Relaxed structures: RbHgBiBr6

In RbHgBiBr6, a fraction x of the Br atoms was replaced by Cl. Every composition used one cell of 9 atoms with 6 of these sites, and the atoms and the lattice relaxed.

RbHgBiBr6 (P312), relaxed in MS-PBEl (VASP):
{"group": "P312", "cell": {"a": 7.494, "c": 7.853}, "sites": [["Bi", "1d", "1/3", "2/3", 0.5], ["Br", "6l", 0.3765, 0.0033, 0.7105], ["Hg", "1f", "2/3", "1/3", 0.5], ["Rb", "1a", 0, 0, 0]]}

RbHgBiBr5Cl (P1), relaxed in PBEsol (our DFT code):
9
Lattice="7.3276 0.028 0.1423 -3.6396 6.2094 -0.1051 0.1457 -0.0405 7.3709" pbc="T T T"
Br -2.241 3.966 1.998
Br 1.489 2.21 2.091
Br 4.791 0.044 2.203
Hg 3.731 2.107 3.718
Bi 0.057 4.14 3.69
Cl 2.853 -0.01 5.292
Br 2.296 3.749 5.448
Br 5.885 2.364 5.48
Rb 0.261 -0.031 7.187

RbHgBiBr3Cl3 (P1), relaxed in PBEsol (our DFT code):
9
Lattice="7.2164 -0.0785 0.0584 -3.6759 6.2214 0.0529 0.0598 0.0971 7.2289" pbc="T T T"
Br 1.314 2.183 2.084
Br 4.879 3.842 2.1
Cl 0.96 6.192 2.162
Hg 3.66 2.053 3.646
Bi 0.068 4.149 3.698
Cl 2.244 3.896 5.213
Br 2.895 0.14 5.348
Cl -1.369 2.508 5.28
Rb 3.35 6.236 7.17

RbHgBiBr3Cl3 (P1), relaxed in MS-PBEl (VASP):
9
Lattice="8.0155 -0.4145 0.131 -4.3667 6.6725 0.15 0.1337 0.2484 7.5814" pbc="T T T"
Cl 0.691 6.351 2.248
Br 1.152 2.404 2.358
Br 5.216 3.706 2.51
Hg 4.236 1.904 3.905
Bi 0.072 4.312 3.965
Br 3.243 0.229 5.443
Cl 2.182 4.392 5.413
Cl -1.297 2.725 5.651
Rb 3.417 6.508 7.819

RbHgBiBrCl5 (P1), relaxed in PBEsol (our DFT code):
9
Lattice="7.0013 0.047 -0.1687 -3.4598 6.1162 0.0384 -0.1683 -0.0521 7.1658" pbc="T T T"
Br 4.294 0.097 1.832
Cl 1.127 2.239 1.991
Cl 4.603 3.979 2.012
Hg 3.396 2.014 3.466
Bi -0.109 4.047 3.579
Cl 2.187 3.688 5.051
Cl 2.667 -0.006 5.159
Cl -1.365 2.293 5.167
Rb -3.476 6.041 7.05

RbHgBiCl6 (P312), relaxed in PBEsol (our DFT code):
{"group": "P312", "cell": {"a": 6.997, "c": 7.104}, "sites": [["Bi", "1d", "1/3", "2/3", 0.5], ["Cl", "6l", 0.3762, 0.0052, 0.7173], ["Hg", "1f", "2/3", "1/3", 0.5], ["Rb", "1a", 0, 0, 0]]}

RbHgBiCl6 (P312), relaxed in MS-PBEl (VASP):
{"group": "P312", "cell": {"a": 7.157, "c": 7.439}, "sites": [["Bi", "1d", "1/3", "2/3", 0.5], ["Cl", "6l", 0.3769, 0.0022, 0.7091], ["Hg", "1f", "2/3", "1/3", 0.5], ["Rb", "1a", 0, 0, 0]]}
